Monoclinic Ca2VOsO6 from first principles

The starting structure is that of Ca2FeOsO6 (P21/c), with Fe replaced by V.

VASP relaxed the atoms and the lattice in PBE+U, with PBE PAW potentials (O, Ca_pv, V_pv, Os), a 520 eV cutoff, Gaussian smearing of 0.05 eV, U = 3.25 eV on V d and 5×4×3 k-points along the computed cell's own vectors. r2SCAN was run once at that geometry, with no U, from the same starting spins. The spins are collinear and spin–orbit coupling is left out, so no moment has an orbital part. An atom's moment is the part within a sphere round it, so the atoms' moments needn't add up to the cell's. In a test, such moments on V to Ni lay typically 0.2 to 0.4 μB from measured ordered moments. In a test, a search of spin orders like the one below ended with antiparallel spins for three in four known antiferromagnets, and with parallel ones for seven in eight ferromagnets.

Computing times, on virtual CPUs of a shared server
Method | k-points | Work | Runs | Total CPU time
PBE+U (VASP) | 5×4×3 | 1 cell of 20 atoms, relaxed | 13 | 17 h
r2SCAN (VASP) | 5×4×3 | 1 cell of 20 atoms, fixed geometry | 1 | 84 min
A total includes any relaxation, mostly from another method's geometry, and further runs for band edges, spin states, other properties or references, whose cells and meshes can differ.

The PBE+U formation energy is against the pure elements, each relaxed by the same method but with no U on V. It includes the fitted corrections of Wang et al. (2021) that the Materials Project uses: −0.687 eV for each O and −1.700 eV for each V. In a test on known compounds, such values lay typically 0.05 eV per atom from measured enthalpies, and over 0.18 in one case of ten. It doesn't show whether the crystal is stable against other compounds.

The crystal is monoclinic, P21/c (No. 14), with a = 5.428 Å, b = 5.590 Å, c = 9.405 Å, β = 124.9°. These and the sites are of the conventional cell, and the computed one has 20 atoms.

Element | Site | Position | Spin moment in PBE+U (μB) | Spin moment in r2SCAN (μB)
O | 4e | 0.2476, 0.2038, 0.0453 | 0.10 | 0.10
O | 4e | 0.3500, 0.7093, 0.0472 | 0.13 | 0.12
O | 4e | 0.1635, 0.5264, 0.2513 | 0.12 | 0.12
Ca | 4e | 0.7373, 0.4491, 0.2494 | 0.02 | 0.01
V | 2c | 0, 0, 1/2 | −1.66 | −1.51
Os | 2b | 1/2, 0, 0 | 1.85 | 1.84

Property | Method and value
Net spin moment of the 20-atom cell | PBE+U gives 2.00 μB, r2SCAN gives 2.01 μB
Formation energy | PBE+U gives −2.584 eV/atom
Volume | PBE+U gives 11.70 Å³ per atom

In PBE+U the state given has antiparallel spins that don't cancel, and a gap at the computed k-points. Its spins started with sizes of 3 μB on V and 1 μB on Os. The crystal was first relaxed from a start with parallel spins, and two other patterns of signs were then tried at that geometry. The lower lay 98 meV per atom of Os or V below the first state, so it was relaxed in its turn and is the one given. The first had parallel spins, with a net moment of 6.00 μB for this cell. An order that wasn't tried may lie lower. The relaxation kept the symmetry of the atoms and their starting spins. Any distortions of under 0.02 Å were then averaged out.